Relaxed structures: SrMgAg2Ga2

The outermost plane of Ag on both faces of a (10-10) film of SrMgAg2Ga2 was replaced by Zn, Au or Hg. The film has 18 atoms in its cell. They relaxed, at the in-plane lattice that an earlier step gave it.

A (10-10) film of SrMgAg2Ga2, about 12 Å thick, relaxed in PBEsol (VASP):
18
Lattice="4.483 0 0 0 7.382 0 0 0 23.3481" pbc="T T F"
Ag 0 2.476 6.528
Ga 0 5.044 6.508
Sr 2.241 7.361 7.705
Mg 2.241 3.71 7.775
Ga 0 2.11 9.052
Ag 0 5.021 9.158
Ag 2.241 2.396 10.365
Ga 2.241 5.289 10.394
Sr 0 0 11.674
Mg 0 3.691 11.674
Ga 2.241 2.093 12.954
Ag 2.241 4.986 12.983
Ag 0 2.361 14.19
Ga 0 5.272 14.296
Sr 2.241 0.021 15.643
Mg 2.241 3.673 15.573
Ga 0 2.338 16.841
Ag 0 4.906 16.821

A (10-10) film of SrMgAg2Ga2, about 12 Å thick, with Zn for the outermost Ag, relaxed in PBEsol (VASP):
18
Lattice="4.483 0 0 0 7.382 0 0 0 23.3545" pbc="T T F"
Zn 0 2.48 6.495
Ga 0 4.956 6.536
Sr 2.241 7.336 7.702
Mg 2.241 3.709 7.812
Ga 0 2.179 9.005
Ag 0 4.964 9.164
Ag 2.241 2.338 10.337
Ga 2.241 5.282 10.416
Sr 0 0 11.677
Mg 0 3.691 11.677
Ga 2.241 2.1 12.939
Ag 2.241 5.044 13.017
Ag 0 2.418 14.191
Ga 0 5.203 14.349
Mg 2.241 3.673 15.542
Sr 2.241 0.046 15.653
Ga 0 2.426 16.819
Zn 0 4.902 16.86

A (10-10) film of SrMgAg2Ga2, about 12 Å thick, with Au for the outermost Ag, relaxed in PBEsol (VASP) (doubtful):
18
Lattice="4.483 0 0 0 7.382 0 0 0 23.3545" pbc="T T F"
Ga 0 4.978 6.43
Au 0 2.476 6.699
Sr 2.241 0.004 7.606
Mg 2.241 3.672 7.806
Ag 0 5.045 9.11
Ga 0 2.051 9.154
Ga 2.241 5.305 10.348
Ag 2.241 2.383 10.421
Sr 0 0 11.677
Mg 0 3.691 11.677
Ag 2.241 4.999 12.933
Ga 2.241 2.077 13.007
Ag 0 2.337 14.244
Ga 0 5.331 14.2
Mg 2.241 3.71 15.549
Sr 2.241 7.378 15.749
Au 0 4.906 16.656
Ga 0 2.404 16.925

A (10-10) film of SrMgAg2Ga2, about 12 Å thick, with Hg for the outermost Ag, relaxed in PBEsol (VASP):
18
Lattice="4.483 0 0 0 7.382 0 0 0 23.3545" pbc="T T F"
Hg 0 2.337 6.305
Ga 0 5.016 6.516
Sr 2.241 7.324 7.689
Mg 2.241 3.712 7.826
Ga 0 2.158 9.067
Ag 0 4.924 9.15
Ag 2.241 2.342 10.346
Ga 2.241 5.28 10.395
Sr 0 0 11.677
Mg 0 3.691 11.677
Ga 2.241 2.102 12.96
Ag 2.241 5.04 13.008
Ag 0 2.458 14.205
Ga 0 5.224 14.287
Mg 2.241 3.67 15.529
Sr 2.241 0.058 15.666
Ga 0 2.366 16.838
Hg 0 5.045 17.049
